Relaxed structures: NiCoPt2

Biaxial strain was applied to NiCoPt2 in the (010) plane. Positive strain is tensile. Indices refer to the conventional cell of the ordered crystal (Cmmm). On the tetragonal axes of the simpler crystal in which Ni and Co aren't told apart, (010) is of the type {001}. The atoms and the rest of the lattice relaxed, so that the only stress is the imposed one.

NiCoPt2 (Cmmm), -2% biaxial strain in the (010) plane, spin-polarized, relaxed in PBEsol (VASP):
{"group": "Cmmm", "cell": {"a": 5.237, "b": 7.393, "c": 2.617}, "sites": [["Co", "2b", 0, 0.5, 0], ["Ni", "2a", 0, 0, 0], ["Pt", "4f", 0.25, 0.25, 0.5]]}
